Relaxed structures: Rb2ReFCl5

One point defect at a time was put into Rb2ReFCl5: F vacancy; Rb vacancy; Re vacancy. The perfect cell has 36 atoms. Its lattice was held, and the atoms relaxed.

Rb2ReFCl5 (I4mm), spin-polarized, relaxed in r2SCAN:
{"group": "I4mm", "cell": {"a": 7.048, "c": 9.868}, "sites": [["Cl", "2a", 0, 0, 0.9905], ["Cl", "8c", 0.2375, 0.2375, 0.7482], ["F", "2a", 0, 0, 0.5538], ["Rb", "4b", 0, 0.5, 0.4999], ["Re", "2a", 0, 0, 0.7515]]}

A neutral F vacancy in Rb2ReFCl5 (I4mm), 36-atom cell, spin-polarized, relaxed in r2SCAN:
{"group": "I4mm", "cell": {"a": 9.967, "c": 19.737}, "sites": [["Cl", "2a", 0, 0, 0.0007], ["Cl", "2a", 0, 0, 0.4978], ["Cl", "4b", 0, 0.5, 0.2461], ["Cl", "8d", 0, 0.2363, 0.866], ["Cl", "8d", 0, 0.2375, 0.3768], ["Cl", "8d", 0, 0.2625, 0.1247], ["Cl", "8d", 0, 0.2625, 0.6254], ["F", "2a", 0, 0, 0.2794], ["F", "4b", 0, 0.5, 0.0278], ["Rb", "8c", 0.2391, 0.2391, 0.25], ["Rb", "8c", 0.245, 0.245, 0.9996], ["Re", "2a", 0, 0, 0.379], ["Re", "2a", 0, 0, 0.8726], ["Re", "4b", 0, 0.5, 0.1267]]}

A neutral F vacancy in Rb2ReFCl5 (I4mm), 36-atom cell, spin-polarized, relaxed in PBEsol:
{"group": "I4mm", "cell": {"a": 9.874, "c": 19.576}, "sites": [["Cl", "2a", 0, 0, 0.0008], ["Cl", "2a", 0, 0, 0.4978], ["Cl", "4b", 0, 0.5, 0.2463], ["Cl", "8d", 0, 0.2364, 0.866], ["Cl", "8d", 0, 0.2379, 0.3767], ["Cl", "8d", 0, 0.262, 0.1248], ["Cl", "8d", 0, 0.262, 0.6255], ["F", "2a", 0, 0, 0.2786], ["F", "4b", 0, 0.5, 0.0272], ["Rb", "8c", 0.2399, 0.2399, 0.2497], ["Rb", "8c", 0.2458, 0.2458, 0.9998], ["Re", "2a", 0, 0, 0.3788], ["Re", "2a", 0, 0, 0.874], ["Re", "4b", 0, 0.5, 0.1269]]}

A neutral Rb vacancy in Rb2ReFCl5 (I4mm), 36-atom cell, spin-polarized, relaxed in r2SCAN:
{"group": "Fmm2", "cell": {"a": 14.096, "b": 14.096, "c": 19.737}, "sites": [["Cl", "8c", 0, 0.2472, 0.7433], ["Cl", "8d", 0.2479, 0, 0.4957], ["Cl", "16e", 0.1184, 0.1277, 0.6242], ["Cl", "16e", 0.1185, 0.1368, 0.1208], ["Cl", "16e", 0.1266, 0.1191, 0.8796], ["Cl", "16e", 0.1379, 0.118, 0.3715], ["F", "8c", 0, 0.2417, 0.527], ["F", "8d", 0.2317, 0, 0.7794], ["Rb", "4a", 0, 0, 0.0055], ["Rb", "4a", 0, 0, 0.4935], ["Rb", "4a", 0, 0, 0.7523], ["Rb", "8b", 0.25, 0.25, 0.2491], ["Rb", "8b", 0.25, 0.25, 0.4992], ["Re", "8c", 0, 0.2465, 0.6253], ["Re", "8d", 0.2451, 0, 0.8767]]}

A neutral Rb vacancy in Rb2ReFCl5 (I4mm), 36-atom cell, spin-polarized, relaxed in PBEsol:
{"group": "Fmm2", "cell": {"a": 13.964, "b": 13.964, "c": 19.576}, "sites": [["Cl", "8c", 0, 0.2464, 0.7433], ["Cl", "8d", 0.2485, 0, 0.4962], ["Cl", "16e", 0.1187, 0.1273, 0.6237], ["Cl", "16e", 0.1189, 0.1367, 0.1211], ["Cl", "16e", 0.126, 0.1192, 0.8798], ["Cl", "16e", 0.1381, 0.1185, 0.3721], ["F", "8c", 0, 0.2427, 0.526], ["F", "8d", 0.2321, 0, 0.779], ["Rb", "4a", 0, 0, 0.006], ["Rb", "4a", 0, 0, 0.4928], ["Rb", "4a", 0, 0, 0.7517], ["Rb", "8b", 0.25, 0.25, 0.2489], ["Rb", "8b", 0.25, 0.25, 0.4993], ["Re", "8c", 0, 0.2464, 0.6251], ["Re", "8d", 0.2447, 0, 0.8772]]}

A neutral Re vacancy in Rb2ReFCl5 (I4mm), 36-atom cell, spin-polarized, relaxed in r2SCAN (doubtful: the result may have an error that comes from the set-up or the analysis):
{"group": "I4mm", "cell": {"a": 9.967, "c": 19.737}, "sites": [["Cl", "2a", 0, 0, 0.0097], ["Cl", "2a", 0, 0, 0.4807], ["Cl", "4b", 0, 0.5, 0.2438], ["Cl", "8d", 0, 0.2318, 0.3605], ["Cl", "8d", 0, 0.2641, 0.6219], ["Cl", "8d", 0, 0.268, 0.1277], ["Cl", "8d", 0, 0.2854, 0.8882], ["F", "2a", 0, 0, 0.2648], ["F", "2a", 0, 0, 0.7487], ["F", "4b", 0, 0.5, 0.0312], ["Rb", "8c", 0.192, 0.192, 0.7646], ["Rb", "8c", 0.2381, 0.2381, 0.9949], ["Re", "2a", 0, 0, 0.3612], ["Re", "4b", 0, 0.5, 0.1274]]}

A neutral Re vacancy in Rb2ReFCl5 (I4mm), 36-atom cell, spin-polarized, relaxed in PBEsol (doubtful: the result may have an error that comes from the set-up or the analysis):
{"group": "I4mm", "cell": {"a": 9.874, "c": 19.576}, "sites": [["Cl", "2a", 0, 0, 0.0199], ["Cl", "2a", 0, 0, 0.484], ["Cl", "4b", 0, 0.5, 0.245], ["Cl", "8d", 0, 0.2321, 0.3642], ["Cl", "8d", 0, 0.2648, 0.6216], ["Cl", "8d", 0, 0.2669, 0.1298], ["Cl", "8d", 0, 0.2942, 0.8818], ["F", "2a", 0, 0, 0.2691], ["F", "2a", 0, 0, 0.7437], ["F", "4b", 0, 0.5, 0.0319], ["Rb", "8c", 0.1913, 0.1913, 0.7638], ["Rb", "8c", 0.2261, 0.2261, 0.9906], ["Re", "2a", 0, 0, 0.3657], ["Re", "4b", 0, 0.5, 0.1289]]}
